Crystal record: MgSn2HgSe4 (P2/m)

The starting structure is a calculated one from the Alexandria database (agm004858034).

Structure relaxed by PBEsol in the program VASP. Also run on that structure: the hybrid HSE06 (VASP). Relaxed separately: the machine-learned potential PET-OMat-S.

Computing times, on virtual CPUs of a shared Intel Xeon server
Method | k-points | One run
PBEsol (VASP) | 6×10×6 | 5.4 min on 1 CPU
r2SCAN (VASP) | 6×10×6 | 4 min on 6 CPUs
MS-B86bl (VASP) | 6×10×6 | 6.5 min on 2 CPUs
HSE06 (VASP) | 6×8×6 | 38 min on 16 CPUs
PET-OMat-S | n/a | under 1 s on 1 CPU
One run is the wall time to compute the 8-atom cell from scratch, at fixed geometry with those k-points, plus any analysis of its bands, orbitals and charges, which differs between methods. HSE06 (VASP) takes its exact exchange from every second k-point along each axis.

HSE06 tends to make a metal's bands too wide and its moments too large, so a GGA is often nearer to measurement. The density of states is a broadened average over interpolated bands, and can be 20% or more from the value at the Fermi level itself.

Formation energy (eV/atom): PBEsol gives −0.534, PET-OMat-S gives −0.514
Volume per atom (Å³): PBEsol gives 24.08, PET-OMat-S gives 25.36
Bulk modulus (GPa): PET-OMat-S gives 52
Density of states at E_F (states/eV per atom): PBEsol gives 0.23, HSE06 gives 0.14

It has no band gap in PBEsol. It has none in HSE06 either.

At 0 K, PET-OMat-S finds no imaginary vibration in a supercell of 16 atoms.

data_MgSn2HgSe4
_symmetry_space_group_name_H-M 'P2/m'
_symmetry_Int_Tables_number 10
_cell_length_a 7.011
_cell_length_b 4.079
_cell_length_c 7.185
_cell_angle_alpha 90
_cell_angle_beta 110.36
_cell_angle_gamma 90
loop_
_atom_site_label
_atom_site_fract_x
_atom_site_fract_y
_atom_site_fract_z
Mg1 0 0 0
Se1 0.238 0 0.7569
Se2 0.2339 0.5 0.2297
Sn1 0.5 0.5 0
Sn2 0.5 0 0.5
Hg1 0 0.5 0.5